Relaxed structures: Ru2Co2CuAl5

Films of Ru2Co2CuAl5 were cut with (110) or (101) faces. Each has the bulk's composition, and bare surfaces. Indices refer to the conventional cell of the ordered crystal (P4/mmm). The in-plane lattice was held at the bulk's, and all atoms relaxed.

The (110) surface of Ru2Co2CuAl5 (P4/mmm), 8.4 Å film, relaxed in r2SCAN:
40
Lattice="14.2412 0 0 0 4.185 0 0 0 19.2698" pbc="T T F"
Cu 0 0 6.323
Ru 2.888 0 6.432
Ru 11.353 0 6.432
Al 1.474 2.093 6.393
Al 12.768 2.093 6.393
Al 4.373 2.093 6.545
Al 9.868 2.093 6.545
Al 7.121 2.093 6.621
Co 5.755 0 6.711
Co 8.487 0 6.711
Al 1.483 0 8.472
Al 12.758 0 8.472
Al 4.287 0 8.589
Al 7.121 0 8.643
Al 9.955 0 8.589
Ru 2.805 2.093 8.596
Ru 11.436 2.093 8.596
Cu 0 2.093 8.67
Co 5.721 2.093 8.661
Co 8.52 2.093 8.661
Cu 0 0 10.6
Co 5.721 0 10.609
Co 8.52 0 10.609
Al 7.121 2.093 10.627
Ru 2.805 0 10.673
Ru 11.436 0 10.673
Al 4.287 2.093 10.681
Al 9.955 2.093 10.681
Al 1.483 2.093 10.798
Al 12.758 2.093 10.798
Al 7.121 0 12.649
Co 5.755 2.093 12.559
Co 8.487 2.093 12.559
Al 4.373 0 12.725
Al 9.868 0 12.725
Ru 2.888 2.093 12.837
Ru 11.353 2.093 12.837
Al 1.474 0 12.877
Al 12.768 0 12.877
Cu 0 2.093 12.947

The (101) surface of Ru2Co2CuAl5 (P4/mmm), 11.6 Å film, spin-polarized, relaxed in r2SCAN:
40
Lattice="14.5454 0 0 0 2.9593 0 0 0 24.0207" pbc="T T F"
Al 1.317 0 6.493
Co 8.764 1.48 6.72
Ru 11.218 1.48 7.048
Al 4.332 0 7.318
Cu 14.132 1.48 7.49
Al 7.057 0 7.844
Ru 2.53 1.48 8.061
Al 9.681 0 8.435
Al 12.434 0 8.684
Co 5.368 1.48 8.891
Al 0.818 0 9.271
Co 8.01 1.48 9.566
Al 3.626 0 9.97
Ru 10.891 1.48 10.044
Cu 13.626 1.48 10.472
Al 6.374 0 10.638
Ru 1.842 1.48 11.023
Al 9.134 0 11.233
Co 4.701 1.48 11.684
Al 11.922 0 11.771
Al 0.212 0 12.25
Co 7.433 1.48 12.337
Al 3 0 12.788
Ru 10.292 1.48 12.997
Al 5.76 0 13.383
Cu 13.054 1.48 13.548
Ru 1.243 1.48 13.976
Al 8.508 0 14.05
Co 4.124 1.48 14.455
Al 11.316 0 14.75
Co 6.766 1.48 15.13
Al 14.245 0 15.337
Al 2.453 0 15.585
Ru 9.604 1.48 15.96
Al 5.077 0 16.177
Cu 12.548 1.48 16.53
Al 7.803 0 16.703
Ru 0.917 1.48 16.973
Co 3.37 1.48 17.301
Al 10.817 0 17.527

The (101) surface of Ru2Co2CuAl5 (P4/mmm), 11.6 Å film, spin-polarized, relaxed in PBEsol:
40
Lattice="14.5194 0 0 0 2.9556 0 0 0 24.0207" pbc="T T F"
Al 1.323 0 6.483
Co 8.753 1.478 6.799
Ru 11.212 1.478 7.09
Al 4.322 0 7.311
Cu 14.094 1.478 7.463
Al 7.053 0 7.824
Ru 2.523 1.478 8.071
Al 9.666 0 8.453
Al 12.429 0 8.693
Co 5.361 1.478 8.897
Al 0.806 0 9.263
Co 7.993 1.478 9.576
Al 3.612 0 9.97
Ru 10.882 1.478 10.058
Cu 13.602 1.478 10.474
Al 6.362 0 10.64
Ru 1.833 1.478 11.018
Al 9.128 0 11.237
Co 4.689 1.478 11.685
Al 11.909 0 11.779
Al 0.203 0 12.242
Co 7.424 1.478 12.336
Al 2.985 0 12.783
Ru 10.28 1.478 13.003
Al 5.751 0 13.381
Cu 13.03 1.478 13.547
Ru 1.23 1.478 13.963
Al 8.5 0 14.051
Co 4.12 1.478 14.445
Al 11.306 0 14.757
Co 6.751 1.478 15.124
Al 14.203 0 15.327
Al 2.446 0 15.567
Ru 9.589 1.478 15.95
Al 5.06 0 16.197
Cu 12.538 1.478 16.558
Al 7.791 0 16.71
Ru 0.901 1.478 16.931
Co 3.36 1.478 17.222
Al 10.79 0 17.538
